Crystal record: GdMn2GeC (Cmcm)

The starting structure is that of DyFe2SiC (Cmcm), with Dy replaced by Gd, Fe replaced by Mn, and Si replaced by Ge.

Method
VASP relaxed the atoms and the lattice in PBE+U, with PBE PAW potentials (C, Mn_pv, Ge_d, Gd), a 520 eV cutoff, Gaussian smearing of 0.1 eV, U = 6 eV on Gd f and 8×8×4 k-points along the computed cell's own vectors. The spins are collinear and spin–orbit coupling is left out, so no moment has an orbital part. An atom's moment is the part within a sphere round it, so the atoms' moments needn't add up to the cell's. In a test, such moments on V to Ni lay typically 0.2 to 0.4 μB from measured ordered moments. In a test, a search of spin orders like the one below ended with antiparallel spins for three in four known antiferromagnets, and with parallel ones for seven in eight ferromagnets.

Computing times, on virtual CPUs of a shared server
Method | k-points | Work | Runs | Total CPU time
PBE+U (VASP) | 8×8×4 | 1 cell of 10 atoms, relaxed | 4 | 5.1 h
A total includes any relaxation, mostly from another method's geometry, and further runs for band edges, spin states, other properties or references, whose cells and meshes can differ.

The PBE+U formation energy is against the pure elements, each relaxed by the same method, and has no fitted corrections. In a test on known compounds, such values lay typically 0.05 eV per atom from measured enthalpies, and over 0.18 in one case of ten. It doesn't show whether the crystal is stable against other compounds.

Structure
The crystal is orthorhombic, Cmcm (No. 63), with a = 3.788 Å, b = 10.738 Å, c = 7.184 Å. These and the sites are of the conventional cell, and the computed one has 10 atoms.

Element | Site | Position | Spin moment in PBE+U (μB)
C | 4b | 0, 1/2, 0 | 0.11
Mn | 8f | 0, 0.6653, 0.0614 | −1.66
Ge | 4c | 0, 0.2370, 1/4 | 0.07
Gd | 4c | 0, 0.0419, 3/4 | 6.91

Results
Net spin moment of the 10-atom cell: PBE+U gives 8.11 μB
Formation energy: PBE+U gives −0.365 eV/atom
Volume: PBE+U gives 14.61 Å³ per atom

In PBE+U the state given has antiparallel spins that don't cancel, and no gap or one of under 0.1 eV. Its spins started with sizes of 4 μB on Mn and 7 μB on Gd. The crystal was first relaxed from a start with the spin of Gd opposed to those of the 3d metals, and two other patterns of signs were then tried at that geometry. The first state is the one given. The nearest other had parallel spins, with a net moment of 20.06 μB for this cell, and lay 13 meV per atom of Gd or Mn above it. An order that wasn't tried may lie lower. The relaxation kept the symmetry of the atoms and their starting spins. Any distortions of under 0.02 Å were then averaged out.